Relaxed structures: TiTaCN

Films of TiTaCN with (11-20) faces were cut to different thicknesses. Each has the bulk's composition, and bare surfaces. The in-plane lattice was held at the bulk's, and all atoms relaxed.

The (11-20) surface of TiTaCN (R3m), 4.6 Å film, relaxed in r2SCAN (VASP):
12
Lattice="5.3699 0.0038 0 -1.7767 5.0406 0 0 0 16.0668" pbc="T T F"
C -0.827 2.468 6.435
N 2.698 0.006 6.576
Ta 0.952 1.265 6.651
Ti 2.587 3.833 6.663
C 5.343 0.004 8.033
Ti 3.619 1.285 8.033
N 1.818 2.538 8.033
Ta -0.061 3.732 8.033
Ta 0.952 1.265 9.416
Ti 2.587 3.833 9.404
N 2.698 0.006 9.491
C -0.827 2.468 9.632

The (11-20) surface of TiTaCN (R3m), 6.1 Å film, relaxed in r2SCAN (VASP):
16
Lattice="5.3699 0.0038 0 -1.7767 5.0406 0 0 0 17.6001" pbc="T T F"
C -0.841 2.471 6.456
N 2.685 0.024 6.578
Ta 0.935 1.273 6.664
Ti 2.626 3.797 6.682
Ti 3.638 1.272 7.94
Ta -0.048 3.769 7.939
N 1.812 2.534 7.992
C 3.566 5.038 7.98
N 2.701 0.013 9.608
C 4.454 2.517 9.62
Ta 0.84 1.249 9.661
Ti 2.75 3.793 9.661
Ti 3.514 1.276 10.918
Ta 0.047 3.793 10.936
N 1.797 2.544 11.022
C -1.73 4.992 11.145

The (11-20) surface of TiTaCN (R3m), 7.7 Å film, relaxed in r2SCAN (VASP):
20
Lattice="5.3699 0.0038 0 -1.7767 5.0406 0 0 0 19.1335" pbc="T T F"
C -0.852 2.474 6.452
N 2.692 0.023 6.571
Ta 0.949 1.271 6.663
Ti 2.62 3.788 6.686
Ti 3.631 1.268 7.927
Ta -0.049 3.764 7.903
C 5.344 0.004 7.98
N 1.813 2.529 8.026
Ta 0.862 1.277 9.567
C 4.463 2.528 9.567
Ti 2.749 3.801 9.567
N 0.914 5.036 9.567
N 1.813 2.529 11.108
C 5.344 0.004 11.153
Ti 3.631 1.268 11.206
Ta -0.049 3.764 11.23
Ti 2.62 3.788 12.448
Ta 0.949 1.271 12.471
N 2.692 0.023 12.563
C -0.852 2.474 12.682

The (11-20) surface of TiTaCN (R3m), 9.2 Å film, relaxed in r2SCAN (VASP):
24
Lattice="5.3699 0.0038 0 -1.7767 5.0406 0 0 0 20.6669" pbc="T T F"
C -0.861 2.477 6.444
N 2.688 0.021 6.571
Ta 0.941 1.26 6.658
Ti 2.627 3.796 6.671
Ti 3.629 1.268 7.925
Ta -0.05 3.752 7.902
N 1.823 2.544 8.014
C 3.561 5.03 7.99
Ta 0.867 1.264 9.529
N 2.689 0.009 9.589
C 4.467 2.523 9.564
Ti 2.749 3.802 9.556
Ti 3.638 1.282 11.111
N 1.801 2.53 11.078
Ta -0.021 3.785 11.138
C 3.579 5.044 11.103
N 2.711 0.024 12.653
C 4.45 2.51 12.677
Ti 2.74 3.789 12.742
Ta 0.839 1.231 12.765
Ti 3.515 1.276 13.996
Ta 0.053 3.78 14.009
N 1.8 2.541 14.096
C -1.749 4.998 14.223
